Relaxed structures: LiScIrSb

The amount of Na in LiScIrSb was varied, by putting it in place of one Li atom in cells of 64, 32 and 16 atoms. In each cell the atoms and the lattice relaxed.

LiScIrSb (F-43m), relaxed in HSE06 (our DFT code):
{"group": "F-43m", "cell": {"a": 6.392}, "sites": [["Ir", "4b", 0, 0, 0.5], ["Li", "4a", 0, 0, 0], ["Sb", "4d", 0.25, 0.25, 0.75], ["Sc", "4c", 0.25, 0.25, 0.25]]}

LiScIrSb (F-43m), relaxed in LDA (Quantum ESPRESSO):
{"group": "F-43m", "cell": {"a": 6.322}, "sites": [["Ir", "4b", 0, 0, 0.5], ["Li", "4a", 0, 0, 0], ["Sb", "4d", 0.25, 0.25, 0.75], ["Sc", "4c", 0.25, 0.25, 0.25]]}

Na substituting for Li in LiScIrSb (F-43m), 6.25% Na, relaxed in HSE06 (our DFT code):
{"group": "I-43m", "cell": {"a": 12.806}, "sites": [["Ir", "8c", 0.2495, 0.2495, 0.2495], ["Ir", "12d", 0, 0.25, 0.5], ["Ir", "12e", 0, 0, 0.2513], ["Li", "6b", 0, 0, 0.5], ["Li", "24g", 0.0002, 0.2504, 0.2504], ["Na", "2a", 0, 0, 0], ["Sb", "8c", 0.1271, 0.1271, 0.8729], ["Sb", "24g", 0.1248, 0.3751, 0.6249], ["Sc", "8c", 0.1261, 0.1261, 0.1261], ["Sc", "24g", 0.1247, 0.3751, 0.3751]]}

Na substituting for Li in LiScIrSb (F-43m), 6.25% Na, relaxed in PBEsol (our DFT code):
{"group": "I-43m", "cell": {"a": 12.776}, "sites": [["Ir", "8c", 0.2495, 0.2495, 0.2495], ["Ir", "12d", 0, 0.25, 0.5], ["Ir", "12e", 0, 0, 0.2512], ["Li", "6b", 0, 0, 0.5], ["Li", "24g", 0.0003, 0.2504, 0.2504], ["Na", "2a", 0, 0, 0], ["Sb", "8c", 0.1272, 0.1272, 0.8728], ["Sb", "24g", 0.1248, 0.3751, 0.6249], ["Sc", "8c", 0.1261, 0.1261, 0.1261], ["Sc", "24g", 0.1247, 0.3751, 0.3751]]}

Na substituting for Li in LiScIrSb (F-43m), 6.25% Na, relaxed in r2SCAN (our DFT code):
{"group": "I-43m", "cell": {"a": 12.856}, "sites": [["Ir", "8c", 0.2495, 0.2495, 0.2495], ["Ir", "12d", 0, 0.25, 0.5], ["Ir", "12e", 0, 0, 0.2513], ["Li", "6b", 0, 0, 0.5], ["Li", "24g", 0.0002, 0.2504, 0.2504], ["Na", "2a", 0, 0, 0], ["Sb", "8c", 0.1272, 0.1272, 0.8728], ["Sb", "24g", 0.1248, 0.3751, 0.6249], ["Sc", "8c", 0.126, 0.126, 0.126], ["Sc", "24g", 0.1247, 0.3751, 0.3751]]}

Na substituting for Li in LiScIrSb (F-43m), 12.5% Na, relaxed in HSE06 (our DFT code):
{"group": "F-43m", "cell": {"a": 12.828}, "sites": [["Ir", "4c", 0.25, 0.25, 0.25], ["Ir", "4d", 0.25, 0.25, 0.75], ["Ir", "24f", 0, 0, 0.2509], ["Li", "4b", 0, 0, 0.5], ["Li", "24g", 0.0001, 0.25, 0.25], ["Na", "4a", 0, 0, 0], ["Sb", "16e", 0.1247, 0.1247, 0.3753], ["Sb", "16e", 0.1269, 0.1269, 0.8731], ["Sc", "16e", 0.1245, 0.1245, 0.6245], ["Sc", "16e", 0.1262, 0.1262, 0.1262]]}

Na substituting for Li in LiScIrSb (F-43m), 12.5% Na, relaxed in PBEsol (our DFT code):
{"group": "F-43m", "cell": {"a": 12.797}, "sites": [["Ir", "4c", 0.25, 0.25, 0.25], ["Ir", "4d", 0.25, 0.25, 0.75], ["Ir", "24f", 0, 0, 0.2509], ["Li", "4b", 0, 0, 0.5], ["Li", "24g", 0.0002, 0.25, 0.25], ["Na", "4a", 0, 0, 0], ["Sb", "16e", 0.1247, 0.1247, 0.3753], ["Sb", "16e", 0.127, 0.127, 0.873], ["Sc", "16e", 0.1245, 0.1245, 0.6245], ["Sc", "16e", 0.1262, 0.1262, 0.1262]]}

Na substituting for Li in LiScIrSb (F-43m), 12.5% Na, relaxed in r2SCAN (our DFT code):
{"group": "F-43m", "cell": {"a": 12.877}, "sites": [["Ir", "4c", 0.25, 0.25, 0.25], ["Ir", "4d", 0.25, 0.25, 0.75], ["Ir", "24f", 0, 0, 0.2509], ["Li", "4b", 0, 0, 0.5], ["Li", "24g", 0.0001, 0.25, 0.25], ["Na", "4a", 0, 0, 0], ["Sb", "16e", 0.1247, 0.1247, 0.3753], ["Sb", "16e", 0.127, 0.127, 0.873], ["Sc", "16e", 0.1244, 0.1244, 0.6244], ["Sc", "16e", 0.1262, 0.1262, 0.1262]]}

Na substituting for Li in LiScIrSb (F-43m), 25% Na, relaxed in HSE06 (our DFT code):
{"group": "P-43m", "cell": {"a": 6.437}, "sites": [["Ir", "1b", 0.5, 0.5, 0.5], ["Ir", "3d", 0, 0, 0.5], ["Li", "3c", 0, 0.5, 0.5], ["Na", "1a", 0, 0, 0], ["Sb", "4e", 0.2533, 0.2533, 0.2533], ["Sc", "4e", 0.2514, 0.2514, 0.7486]]}

Na substituting for Li in LiScIrSb (F-43m), 25% Na, relaxed in PBEsol (our DFT code):
{"group": "P-43m", "cell": {"a": 6.421}, "sites": [["Ir", "1b", 0.5, 0.5, 0.5], ["Ir", "3d", 0, 0, 0.5], ["Li", "3c", 0, 0.5, 0.5], ["Na", "1a", 0, 0, 0], ["Sb", "4e", 0.2534, 0.2534, 0.2534], ["Sc", "4e", 0.2514, 0.2514, 0.7486]]}

Na substituting for Li in LiScIrSb (F-43m), 25% Na, relaxed in r2SCAN (our DFT code):
{"group": "P-43m", "cell": {"a": 6.461}, "sites": [["Ir", "1b", 0.5, 0.5, 0.5], ["Ir", "3d", 0, 0, 0.5], ["Li", "3c", 0, 0.5, 0.5], ["Na", "1a", 0, 0, 0], ["Sb", "4e", 0.2535, 0.2535, 0.2535], ["Sc", "4e", 0.2513, 0.2513, 0.7487]]}

Na substituting for Li in LiScIrSb (F-43m), 25% Na, relaxed in LDA (Quantum ESPRESSO):
{"group": "P-43m", "cell": {"a": 6.365}, "sites": [["Ir", "1b", 0.5, 0.5, 0.5], ["Ir", "3d", 0, 0, 0.5], ["Li", "3c", 0, 0.5, 0.5], ["Na", "1a", 0, 0, 0], ["Sb", "4e", 0.2534, 0.2534, 0.2534], ["Sc", "4e", 0.2514, 0.2514, 0.7486]]}
